Relaxed structures: MoIr

Films of MoIr with (11-20) faces were cut to different thicknesses. Each has the bulk's composition, and bare surfaces. The in-plane lattice was held at the bulk's, and all atoms relaxed.

MoIr (P-6m2), relaxed in LDA (VASP):
{"group": "P-6m2", "cell": {"a": 2.744, "c": 4.419}, "sites": [["Ir", "1f", "2/3", "1/3", 0.5], ["Mo", "1a", 0, 0, 0]]}

The (11-20) surface of MoIr (P-6m2), 4.1 Å film, relaxed in LDA (VASP):
6
Lattice="4.4191 0 0 0 4.7526 0 0 0 15.7374" pbc="T T F"
Mo 0 2.544 6.619
Ir 2.21 3.842 6.584
Ir 2.21 1.506 7.869
Mo 0 4.734 7.869
Mo 0 2.544 9.118
Ir 2.21 3.842 9.154

The (11-20) surface of MoIr (P-6m2), 5.5 Å film, relaxed in LDA (VASP):
8
Lattice="4.4191 0 0 0 4.7526 0 0 0 17.1062" pbc="T T F"
Mo 0 2.51 6.671
Ir 2.21 3.844 6.687
Mo 0 0.06 7.837
Ir 2.21 1.508 7.773
Mo 0 2.436 9.269
Ir 2.21 3.884 9.333
Mo 0 0.134 10.435
Ir 2.21 1.468 10.419

The (11-20) surface of MoIr (P-6m2), 6.8 Å film, relaxed in LDA (VASP):
10
Lattice="4.4191 0 0 0 4.7526 0 0 0 18.4749" pbc="T T F"
Mo 0 2.504 6.576
Ir 2.21 3.878 6.643
Ir 2.21 1.537 7.838
Mo 0 4.75 7.807
Mo 0 2.401 9.237
Ir 2.21 3.945 9.237
Ir 2.21 1.537 10.637
Mo 0 4.75 10.667
Ir 2.21 3.878 11.832
Mo 0 2.504 11.899

The (11-20) surface of MoIr (P-6m2), 8.2 Å film, relaxed in LDA (VASP):
12
Lattice="4.4191 0 0 0 4.7526 0 0 0 19.8436" pbc="T T F"
Mo 0 2.505 6.614
Ir 2.21 3.867 6.631
Mo 0 4.741 7.803
Ir 2.21 1.541 7.859
Mo 0 2.396 9.224
Ir 2.21 3.96 9.261
Mo 0 0.02 10.62
Ir 2.21 1.583 10.583
Mo 0 2.365 12.04
Ir 2.21 3.917 11.985
Mo 0 0.129 13.229
Ir 2.21 1.491 13.213
